Orthorhombic Sr4ZrMn3O12 from first principles

The starting structure is that of Sr4HfTi3O12 (Cmmm), with Ti replaced by Mn, and Hf replaced by Zr.

Method
VASP relaxed the atoms and the lattice in PBE+U, with PBE PAW potentials (O, Mn_pv, Sr_sv, Zr_sv), a 520 eV cutoff, Gaussian smearing of 0.05 eV, U = 3.9 eV on Mn d and 3×3×6 k-points along the computed cell's own vectors. r2SCAN was run once at that geometry, with no U, from the same starting spins. The spins are collinear and spin–orbit coupling is left out, so no moment has an orbital part. An atom's moment is the part within a sphere round it, so the atoms' moments needn't add up to the cell's. In a test, such moments on V to Ni lay typically 0.2 to 0.4 μB from measured ordered moments. In a test, a search of spin orders like the one below ended with antiparallel spins for three in four known antiferromagnets, and with parallel ones for seven in eight ferromagnets.

Computing times, on virtual CPUs of a shared Intel Xeon server
Method | k-points | Work | Runs | Total CPU time
PBE+U (VASP) | 3×3×6 | 1 cell of 20 atoms, relaxed | 7 | 2.6 h
r2SCAN (VASP) | 3×3×6 | 1 cell of 20 atoms, fixed geometry | 1 | 40 min
A total includes any relaxation, mostly from another method's geometry, and further runs for band edges, spin states, other properties or references, whose cells and meshes can differ.

A machine-learned potential finds that the relaxed structure, once disturbed, distorts and gains about 6 meV per atom or more. In a metal, r2SCAN tends to overstate moments. The PBE+U formation energy is against the pure elements, each relaxed by the same method but with no U on Mn. It includes the fitted corrections of Wang et al. (2021) that the Materials Project uses: −0.687 eV for each O and −1.668 eV for each Mn. In a test on known compounds, such values lay typically 0.05 eV per atom from measured enthalpies, and over 0.18 in one case of ten. It doesn't show whether the crystal is stable against other compounds.

Structure
The crystal is orthorhombic, Cmmm (No. 65), with a = 7.915 Å, b = 15.658 Å, c = 4.028 Å. These and the sites are of the conventional cell, and the computed one has 20 atoms.

Element | Site | Position | Spin moment in PBE+U (μB) | Spin moment in r2SCAN (μB)
O | 4i | 0, 0.3761, 0 | 0.02 | 0.02
O | 4i | 0, 0.1322, 0 | −0.03 | 0.01
O | 4e | 1/4, 1/4, 0 | −0.05 | 0.02
O | 4g | 0.2613, 0, 0 | 0.03 | −0.02
O | 4j | 0, 0.2533, 1/2 | −0.07 | −0.01
O | 2c | 0, 1/2, 1/2 | 0.08 | −0.03
O | 2d | 0, 0, 1/2 | 0.00 | −0.01
Mn | 4i | 0, 0.2516, 0 | 3.40 | 2.88
Mn | 2b | 0, 1/2, 0 | −3.24 | −2.79
Sr | 8q | 0.2592, 0.1296, 1/2 | 0.00 | 0.00
Zr | 2a | 0, 0, 0 | 0.00 | 0.00

Results
Net spin moment of the 20-atom cell: PBE+U gives 3.52 μB, r2SCAN gives 3.09 μB
Formation energy: PBE+U gives −2.764 eV/atom
Volume: PBE+U gives 12.48 Å³ per atom

In PBE+U the state given has antiparallel spins that don't cancel, and no gap or one of under 0.1 eV. Its spins started with sizes of 5 μB on Mn. The crystal was first relaxed from a start with parallel spins, and two other patterns of signs were then tried at that geometry. The lower lay 12 meV per atom of Mn below the first state, so it was relaxed in its turn and is the one given. The first had parallel spins, with a net moment of 10.03 μB for this cell. An order that wasn't tried may lie lower. The relaxation kept the symmetry of the atoms and their starting spins. Any distortions of under 0.02 Å were then averaged out. r2SCAN reached another spin state than PBE+U did.